Cubic Zr6CuSn from first principles

Zr6CuSn was derived from Zr6AuSn (Pm-3) by replacing Au by Cu.

We optimised the atoms and lattice with plane-wave r2SCAN, keeping the symmetry. For comparison we relaxed it with PBEsol and the machine-learned potential PET-OMat-S.

Computing times, on virtual CPUs of a shared AMD EPYC server
Method | k-points | One run
r2SCAN | 6×6×6 | 43 s on 1 CPU
PBEsol | 6×6×6 | 19 s on 1 CPU
r2SCAN+D3(BJ)+SOC | 6×6×6 | 87 s on 1 CPU
HSE06 | 5×5×5 | 35 s on 4 CPUs
PET-OMat-S | n/a | under 1 s on 1 CPU
One run is the wall time to compute the 8-atom cell from scratch, at fixed geometry with those k-points, plus any analysis of its bands, orbitals and charges, which differs between methods.

The resistivity is only the part that phonons cause in a perfect, ordered crystal, by the Boltzmann equation with harmonic phonons and no thermal expansion. In tests, half of 74 compounds measured 1.1 to 2 times r2SCAN's value, or 1.2 to 2.1 times PBEsol's, in part from their defects. A quarter measured more, carbides often several times as much, and a few about a third less than was computed. The density of states is a broadened average over interpolated bands, and can be 20% or more from the value at the Fermi level itself.

data_Zr6CuSn
_symmetry_space_group_name_H-M 'Pm-3'
_symmetry_Int_Tables_number 200
_cell_length_a 5.536
_cell_length_b 5.536
_cell_length_c 5.536
_cell_angle_alpha 90
_cell_angle_beta 90
_cell_angle_gamma 90
loop_
_atom_site_label
_atom_site_fract_x
_atom_site_fract_y
_atom_site_fract_z
Zr1 0 0.5 0.2438
Sn1 0.5 0.5 0.5
Cu1 0 0 0

Formation energy (eV/atom): r2SCAN gives −0.203, PBEsol gives −0.229, PET-OMat-S gives −0.189
Volume per atom (Å³): r2SCAN gives 21.21, PBEsol gives 20.45, PET-OMat-S gives 21.29
Resistivity from phonons at 300 K (mean over directions), in μΩ cm: r2SCAN gives 47.5, PBEsol gives 40.3
Bulk modulus (GPa): PBEsol gives 111, PET-OMat-S gives 100
Density of states at E_F (states/eV per atom): r2SCAN gives 0.61, PBEsol gives 0.64
Shear modulus (GPa): PBEsol gives 57, PET-OMat-S gives 48

It has no band gap in r2SCAN, and the states at the Fermi level are mainly Zr d. It has none in HSE06 either.

At 0 K, r2SCAN finds no imaginary vibration in a supercell of 64 atoms.